Relaxed structures: WRuGe2

In WRuGe2, every Ru atom was replaced by Ir or Pt. Each began in the structure of WRuGe2, and the atoms and the lattice relaxed within its symmetry.

WIrGe2 (Fm-3m), relaxed in r2SCAN (our DFT code):
{"group": "Fm-3m", "cell": {"a": 6.155}, "sites": [["Ge", "8c", 0.25, 0.25, 0.25], ["Ir", "4b", 0, 0, 0.5], ["W", "4a", 0, 0, 0]]}

WIrGe2 (Fm-3m), relaxed in PBE (CP2K):
{"group": "Fm-3m", "cell": {"a": 6.213}, "sites": [["Ge", "8c", 0.25, 0.25, 0.25], ["Ir", "4b", 0, 0, 0.5], ["W", "4a", 0, 0, 0]]}

WPtGe2 (Fm-3m), relaxed in r2SCAN (our DFT code):
{"group": "Fm-3m", "cell": {"a": 6.224}, "sites": [["Ge", "8c", 0.25, 0.25, 0.25], ["Pt", "4b", 0, 0, 0.5], ["W", "4a", 0, 0, 0]]}

WPtGe2 (Fm-3m), relaxed in PBE (CP2K):
{"group": "Fm-3m", "cell": {"a": 6.288}, "sites": [["Ge", "8c", 0.25, 0.25, 0.25], ["Pt", "4b", 0, 0, 0.5], ["W", "4a", 0, 0, 0]]}
